Relaxed structures: La6Sn2Te3S

One point defect at a time was put into La6Sn2Te3S: Sn-on-Te antisite (site 1 of 2); La vacancy (next to 3 Sn and 3 Te); H interstitial. The perfect cell has 36 atoms. Its lattice was held, and the atoms relaxed.

La6Sn2Te3S (P-1), relaxed in r2SCAN:
{"group": "P-1", "cell": {"a": 4.561, "b": 9.146, "c": 10.231, "alpha": 103.78, "beta": 102.88, "gamma": 90.0}, "sites": [["La", "2i", 0.1581, 0.5846, 0.3169], ["La", "2i", 0.1687, 0.0768, 0.3377], ["La", "2i", 0.4985, 0.269, 0.9966], ["S", "1c", 0, 0.5, 0], ["Sn", "2i", 0.3362, 0.1717, 0.6719], ["Te", "1a", 0, 0, 0], ["Te", "2i", 0.3321, 0.6657, 0.6638]]}

La6Sn2Te3S (P-1), relaxed in PBEsol:
{"group": "P-1", "cell": {"a": 4.487, "b": 8.98, "c": 10.053, "alpha": 103.74, "beta": 102.89, "gamma": 90.0}, "sites": [["La", "2i", 0.1572, 0.5811, 0.3152], ["La", "2i", 0.168, 0.0785, 0.3364], ["La", "2i", 0.4998, 0.7292, 0], ["S", "1c", 0, 0.5, 0], ["Sn", "2i", 0.3363, 0.1715, 0.6718], ["Te", "1a", 0, 0, 0], ["Te", "2i", 0.3307, 0.6658, 0.6607]]}

A neutral Sn-on-Te antisite (site 1 of 2) in La6Sn2Te3S (P-1), 36-atom cell, relaxed in r2SCAN:
{"group": "P-1", "cell": {"a": 10.22, "b": 10.231, "c": 12.917, "alpha": 70.97, "beta": 71.42, "gamma": 83.47}, "sites": [["La", "2i", 0.0038, 0.6834, 0.5815], ["La", "2i", 0.0039, 0.3333, 0.9185], ["La", "2i", 0.0105, 0.0033, 0.248], ["La", "2i", 0.3198, 0.9962, 0.4109], ["La", "2i", 0.3282, 0.6621, 0.7489], ["La", "2i", 0.329, 0.3173, 0.0851], ["La", "2i", 0.3363, 0.0024, 0.9247], ["La", "2i", 0.3373, 0.6837, 0.2471], ["La", "2i", 0.3383, 0.3372, 0.5854], ["S", "1b", 0, 0, 0.5], ["S", "2i", 0.3323, 0, 0.1682], ["Sn", "1a", 0, 0, 0], ["Sn", "2i", 0.0024, 0.3306, 0.1693], ["Sn", "2i", 0.331, 0.6719, 0.4972], ["Sn", "2i", 0.3372, 0.3295, 0.8351], ["Te", "2i", 0.0002, 0.6634, 0.3356], ["Te", "2i", 0.3329, 0.3355, 0.3327], ["Te", "2i", 0.3352, 0.663, 0.0006], ["Te", "2i", 0.3358, 0.9999, 0.6649]]}

A neutral Sn-on-Te antisite (site 1 of 2) in La6Sn2Te3S (P-1), 36-atom cell, relaxed in PBEsol:
{"group": "P-1", "cell": {"a": 10.039, "b": 10.053, "c": 12.695, "alpha": 70.99, "beta": 71.53, "gamma": 83.53}, "sites": [["La", "2i", 0.0018, 0.6843, 0.5798], ["La", "2i", 0.0028, 0.3336, 0.9177], ["La", "2i", 0.0119, 0, 0.2521], ["La", "2i", 0.3197, 0.9996, 0.4099], ["La", "2i", 0.3298, 0.6638, 0.7491], ["La", "2i", 0.3318, 0.316, 0.0864], ["La", "2i", 0.335, 0.6851, 0.2457], ["La", "2i", 0.3368, 0.3357, 0.585], ["La", "2i", 0.3411, 0.9993, 0.925], ["S", "1b", 0, 0, 0.5], ["S", "2i", 0.3331, 0.0002, 0.1678], ["Sn", "1a", 0, 0, 0], ["Sn", "2i", 0.0024, 0.3305, 0.169], ["Sn", "2i", 0.3311, 0.6716, 0.4973], ["Sn", "2i", 0.3368, 0.3297, 0.8351], ["Te", "2i", 0.0004, 0.3391, 0.6646], ["Te", "2i", 0.3335, 0.3387, 0.3322], ["Te", "2i", 0.3338, 0.6605, 0.0011], ["Te", "2i", 0.3352, 0.9999, 0.6654]]}

A neutral La vacancy (next to 3 Sn and 3 Te) in La6Sn2Te3S (P-1), 36-atom cell, relaxed in r2SCAN:
35
Lattice="2.233 -4.5607 -8.8697 9.9733 2.2804 -0.0016 -2.233 -9.1215 8.8697" pbc="T T T"
Sn 8.546 -4.567 -7.321
La 11.592 -4.528 -6.554
Te 4.798 -6.844 -5.871
Te 4.821 -2.302 -5.937
La 8.079 -2.3 -5.21
S 1.124 -4.561 -4.445
La 4.109 -9.137 -3.664
La 4.114 -4.532 -3.693
Te 7.378 -4.553 -2.95
La 0.649 -6.836 -2.394
La 0.651 -2.255 -2.345
Sn 3.65 -6.829 -1.513
Sn 3.64 -2.234 -1.511
La 6.781 -11.43 -0.664
La 6.775 -6.844 -0.673
La 6.747 -2.249 -0.666
Te 9.971 -6.829 -0.003
Te 9.967 -2.293 -0.014
La 3.191 -9.163 0.676
La 3.185 -4.507 0.677
Sn 6.321 -9.124 1.526
Sn 6.315 -4.555 1.528
La 9.37 -9.158 2.339
La 9.338 -4.554 2.385
Te 2.606 -6.837 2.938
La 5.878 -6.842 3.675
La 5.853 -2.263 3.674
S 8.854 -6.842 4.424
S -1.115 -4.56 4.434
La 1.87 -9.136 5.172
Te 5.147 -9.124 5.897
Te 5.155 -4.565 5.912
La -1.579 -6.868 6.535
Sn 1.422 -6.898 7.356
Te -2.211 -9.116 8.863

A neutral La vacancy (next to 3 Sn and 3 Te) in La6Sn2Te3S (P-1), 36-atom cell, relaxed in PBEsol:
35
Lattice="2.1905 -4.4868 -8.709 9.7995 2.2434 0.0025 -2.1905 -8.9736 8.709" pbc="T T T"
Sn 8.283 -4.491 -7.235
La 11.364 -4.461 -6.401
Te 4.782 -2.342 -5.888
Te 4.694 -6.712 -5.726
La 7.948 -2.253 -5.072
S 1.097 -4.483 -4.358
La 4.009 -9.022 -3.587
La 4.011 -4.418 -3.605
Te 7.207 -4.482 -2.9
La 0.595 -6.721 -2.358
La 0.599 -2.212 -2.348
Sn 3.583 -6.71 -1.462
Sn 3.581 -2.047 -1.401
La 6.747 -11.233 -0.678
La 6.677 -6.73 -0.674
La 6.693 -2.222 -0.687
Te 0.004 -8.972 -0.011
Te 0.009 -4.481 -0.006
Te 0.089 -0.006 0.011
La 3.123 -9.021 0.684
La 3.114 -4.404 0.704
Sn 6.209 -8.984 1.489
Sn 6.205 -4.468 1.493
La -0.565 -11.248 2.319
La -0.59 -6.728 2.352
Te 2.6 -6.705 2.871
La 5.792 -6.729 3.63
La 5.745 -2.232 3.646
S -1.088 -8.978 4.328
S 8.699 -2.247 4.36
La 1.86 -9.004 4.96
Te 5.033 -8.97 5.782
Te 5.03 -4.492 5.803
La -1.586 -6.768 6.376
Sn 1.419 -6.929 7.296

A neutral H interstitial in La6Sn2Te3S (P-1), 36-atom cell, relaxed in r2SCAN:
37
Lattice="2.233 -4.5607 -8.8697 9.9733 2.2804 -0.0016 -2.233 -9.1215 8.8697" pbc="T T T"
La 1.614 -6.896 -6.372
Te 4.781 -2.392 -5.887
La 8.056 -2.341 -5.198
S 10.96 -2.193 -4.448
H 2.489 -6.891 -4.107
La 3.951 -9.065 -3.722
La 3.943 -4.745 -3.705
Te 7.344 -4.632 -2.982
Te 7.321 -0.055 -2.974
La 0.704 -6.891 -2.507
La 10.558 -0.037 -2.372
Sn 3.63 -2.37 -1.563
Sn 3.671 -6.921 -1.397
La 6.742 -11.451 -0.689
La 6.759 -6.906 -0.692
La 6.751 -2.351 -0.7
Te 9.955 -6.89 -0.048
Te 9.94 -2.343 -0.009
Te 9.945 2.206 0.038
La 3.206 -0.047 0.624
La 3.151 -9.203 0.713
La 3.157 -4.621 0.672
Sn 6.276 -9.178 1.523
Sn 6.287 -4.628 1.509
Sn 6.329 -0.058 1.514
La 9.295 -9.157 2.363
La 9.301 -4.654 2.353
Te 2.673 -2.321 2.885
Te 2.554 -6.875 2.986
La 5.83 -6.897 3.676
La 5.858 -2.347 3.66
S 8.807 -6.905 4.422
S 8.75 -2.489 4.416
La 1.812 -9.184 5.175
Te 5.072 -4.618 5.883
La 8.324 -4.661 6.493
Sn 1.388 -6.863 7.304

A neutral H interstitial in La6Sn2Te3S (P-1), 36-atom cell, relaxed in PBEsol:
37
Lattice="2.1905 -4.4868 -8.709 9.7995 2.2434 0.0025 -2.1905 -8.9736 8.709" pbc="T T T"
La 1.602 -6.784 -6.256
Te 4.722 -2.361 -5.775
La 7.919 -2.303 -5.073
S 10.78 -2.187 -4.372
H 2.515 -6.785 -3.969
La 3.88 -8.916 -3.685
La 3.872 -4.668 -3.658
Te 7.18 -4.556 -2.926
Te 7.159 -0.055 -2.919
La 0.651 -6.781 -2.461
La 10.342 -0.038 -2.35
Sn 3.564 -2.331 -1.533
Sn 3.606 -6.813 -1.362
La 6.658 -6.795 -0.694
La 6.644 -2.311 -0.702
Te 9.781 -6.777 -0.044
Te 9.761 -2.304 -0.007
Te 9.768 2.168 0.036
La 3.129 -0.041 0.622
La 3.076 -9.058 0.723
La 3.08 -4.544 0.675
Sn 6.166 -9.031 1.495
Sn 6.173 -4.552 1.481
Sn 6.214 -0.057 1.484
La 9.163 -9.01 2.336
La 9.167 -4.578 2.332
Te 2.644 -2.277 2.83
Te 2.542 -6.761 2.932
La 5.742 -6.787 3.642
La 5.758 -2.308 3.624
S 8.656 -6.793 4.343
S 8.605 -2.421 4.336
La 1.772 -9.034 5.051
Te 4.953 -4.541 5.776
La 8.15 -4.583 6.357
Sn 1.366 -6.745 7.169
La 4.449 -6.778 8.015
